Relaxed structures: SiAl2

One point defect at a time was put into SiAl2: Si vacancy; Al-on-Si antisite. The perfect cell has 27 atoms. Its lattice was held, and the atoms relaxed.

SiAl2 (P-3m1), relaxed in WC (GPAW):
{"group": "P-3m1", "cell": {"a": 2.824, "c": 6.727}, "sites": [["Al", "2d", "1/3", "2/3", 0.6713], ["Si", "1a", 0, 0, 0]]}

SiAl2 (P-3m1), relaxed in LAK (VASP):
{"group": "P-3m1", "cell": {"a": 2.788, "c": 6.633}, "sites": [["Al", "2d", "1/3", "2/3", 0.3284], ["Si", "1a", 0, 0, 0]]}

A neutral Si vacancy in SiAl2 (P-3m1), 27-atom cell, relaxed in PBE (Quantum ESPRESSO):
{"group": "R-3m", "cell": {"a": 8.527, "c": 20.193}, "sites": [["Al", "18h", 0.1048, 0.5524, 0.9004], ["Al", "18h", 0.1076, 0.2152, 0.8849], ["Al", "18h", 0.1094, 0.5547, 0.2242], ["Si", "6c", 0, 0, 0.3354], ["Si", "18f", 0, 0.2973, 0]]}

A neutral Si vacancy in SiAl2 (P-3m1), 27-atom cell, relaxed in WC (GPAW):
{"group": "R-3m", "cell": {"a": 8.472, "c": 20.182}, "sites": [["Al", "18h", 0.1052, 0.5526, 0.8999], ["Al", "18h", 0.1077, 0.2155, 0.8853], ["Al", "18h", 0.1096, 0.5548, 0.2241], ["Si", "6c", 0, 0, 0.3355], ["Si", "18f", 0, 0.2985, 0]]}

A neutral Si vacancy in SiAl2 (P-3m1), 27-atom cell, relaxed in LAK (VASP):
{"group": "R-3m", "cell": {"a": 8.364, "c": 19.899}, "sites": [["Al", "18h", 0.1058, 0.5529, 0.8992], ["Al", "18h", 0.1083, 0.2167, 0.8856], ["Al", "18h", 0.1098, 0.5549, 0.2242], ["Si", "6c", 0, 0, 0.3356], ["Si", "18f", 0, 0.2993, 0]]}

A neutral Al-on-Si antisite in SiAl2 (P-3m1), 27-atom cell, relaxed in PBE (Quantum ESPRESSO):
{"group": "R-3m", "cell": {"a": 8.527, "c": 20.193}, "sites": [["Al", "3a", 0, 0, 0], ["Al", "18h", 0.1095, 0.5547, 0.8928], ["Al", "18h", 0.1107, 0.2214, 0.888], ["Al", "18h", 0.1109, 0.5554, 0.2236], ["Si", "6c", 0, 0, 0.3339], ["Si", "18f", 0, 0.3267, 0]]}

A neutral Al-on-Si antisite in SiAl2 (P-3m1), 27-atom cell, relaxed in WC (GPAW):
{"group": "R-3m", "cell": {"a": 8.472, "c": 20.182}, "sites": [["Al", "3a", 0, 0, 0], ["Al", "18h", 0.1096, 0.5548, 0.8928], ["Al", "18h", 0.1108, 0.2215, 0.8882], ["Al", "18h", 0.1109, 0.5555, 0.2237], ["Si", "6c", 0, 0, 0.3338], ["Si", "18f", 0, 0.3271, 0]]}

A neutral Al-on-Si antisite in SiAl2 (P-3m1), 27-atom cell, relaxed in LAK (VASP):
{"group": "R-3m", "cell": {"a": 8.364, "c": 19.899}, "sites": [["Al", "3a", 0, 0, 0], ["Al", "18h", 0.1101, 0.5551, 0.8923], ["Al", "18h", 0.1108, 0.5554, 0.2237], ["Al", "18h", 0.1111, 0.2221, 0.8887], ["Si", "6c", 0, 0, 0.3338], ["Si", "18f", 0, 0.3296, 0]]}
